Relaxed structures: CuBC4N4

Biaxial strain was applied to CuBC4N4 in the (001) plane. Positive strain is tensile. The atoms and the rest of the lattice relaxed, so that the only stress is the imposed one.

CuBC4N4 (P-43m), -0.8% biaxial strain in the (001) plane, relaxed in r2SCAN:
{"group": "P-42m", "cell": {"a": 5.343, "c": 5.461}, "sites": [["B", "1b", 0.5, 0.5, 0.5], ["C", "4n", 0.3296, 0.3296, 0.3314], ["Cu", "1a", 0, 0, 0], ["N", "4n", 0.2068, 0.2068, 0.2064]]}

CuBC4N4 (P-43m), -0.8% biaxial strain in the (001) plane, relaxed in PBEsol:
{"group": "P-42m", "cell": {"a": 5.327, "c": 5.444}, "sites": [["B", "1b", 0.5, 0.5, 0.5], ["C", "4n", 0.3294, 0.3294, 0.3312], ["Cu", "1a", 0, 0, 0], ["N", "4n", 0.2054, 0.2054, 0.205]]}

CuBC4N4 (P-43m), -0.8% biaxial strain in the (001) plane, relaxed in r2SCAN+D4:
{"group": "P-42m", "cell": {"a": 5.328, "c": 5.447}, "sites": [["B", "1b", 0.5, 0.5, 0.5], ["C", "4n", 0.3295, 0.3295, 0.3313], ["Cu", "1a", 0, 0, 0], ["N", "4n", 0.2064, 0.2064, 0.206]]}

CuBC4N4 (P-43m), -1.6% biaxial strain in the (001) plane, relaxed in r2SCAN:
{"group": "P-42m", "cell": {"a": 5.299, "c": 5.534}, "sites": [["B", "1b", 0.5, 0.5, 0.5], ["C", "4n", 0.329, 0.329, 0.3326], ["Cu", "1a", 0, 0, 0], ["N", "4n", 0.2069, 0.2069, 0.2061]]}

CuBC4N4 (P-43m), -1.6% biaxial strain in the (001) plane, relaxed in PBEsol:
{"group": "P-42m", "cell": {"a": 5.284, "c": 5.517}, "sites": [["B", "1b", 0.5, 0.5, 0.5], ["C", "4n", 0.3288, 0.3288, 0.3322], ["Cu", "1a", 0, 0, 0], ["N", "4n", 0.2055, 0.2055, 0.2046]]}

CuBC4N4 (P-43m), -1.6% biaxial strain in the (001) plane, relaxed in r2SCAN+D4:
{"group": "P-42m", "cell": {"a": 5.285, "c": 5.522}, "sites": [["B", "1b", 0.5, 0.5, 0.5], ["C", "4n", 0.3288, 0.3288, 0.3325], ["Cu", "1a", 0, 0, 0], ["N", "4n", 0.2066, 0.2066, 0.2057]]}

CuBC4N4 (P-43m), -2.4% biaxial strain in the (001) plane, relaxed in r2SCAN:
{"group": "P-42m", "cell": {"a": 5.256, "c": 5.607}, "sites": [["B", "1b", 0.5, 0.5, 0.5], ["C", "4n", 0.3283, 0.3283, 0.3336], ["Cu", "1a", 0, 0, 0], ["N", "4n", 0.207, 0.207, 0.2058]]}

CuBC4N4 (P-43m), -2.4% biaxial strain in the (001) plane, relaxed in PBEsol:
{"group": "P-42m", "cell": {"a": 5.241, "c": 5.589}, "sites": [["B", "1b", 0.5, 0.5, 0.5], ["C", "4n", 0.3281, 0.3281, 0.3333], ["Cu", "1a", 0, 0, 0], ["N", "4n", 0.2057, 0.2057, 0.2043]]}

CuBC4N4 (P-43m), -2.4% biaxial strain in the (001) plane, relaxed in r2SCAN+D4:
{"group": "P-42m", "cell": {"a": 5.242, "c": 5.595}, "sites": [["B", "1b", 0.5, 0.5, 0.5], ["C", "4n", 0.3282, 0.3282, 0.3336], ["Cu", "1a", 0, 0, 0], ["N", "4n", 0.2067, 0.2067, 0.2053]]}

CuBC4N4 (P-43m), -2.4% biaxial strain in the (001) plane, other dimensions held, relaxed in r2SCAN:
{"group": "P-42m", "cell": {"a": 5.256, "c": 5.386}, "sites": [["B", "1b", 0.5, 0.5, 0.5], ["C", "4n", 0.3292, 0.3292, 0.3313], ["Cu", "1a", 0, 0, 0], ["N", "4n", 0.2052, 0.2052, 0.2042]]}

CuBC4N4 (P-43m), -2.4% biaxial strain in the (001) plane, other dimensions held, relaxed in PBEsol:
{"group": "P-42m", "cell": {"a": 5.241, "c": 5.37}, "sites": [["B", "1b", 0.5, 0.5, 0.5], ["C", "4n", 0.3292, 0.3292, 0.3311], ["Cu", "1a", 0, 0, 0], ["N", "4n", 0.204, 0.204, 0.203]]}

CuBC4N4 (P-43m), -2.4% biaxial strain in the (001) plane, other dimensions held, relaxed in r2SCAN+D4:
{"group": "P-42m", "cell": {"a": 5.242, "c": 5.371}, "sites": [["B", "1b", 0.5, 0.5, 0.5], ["C", "4n", 0.3292, 0.3292, 0.3312], ["Cu", "1a", 0, 0, 0], ["N", "4n", 0.2049, 0.2049, 0.2039]]}
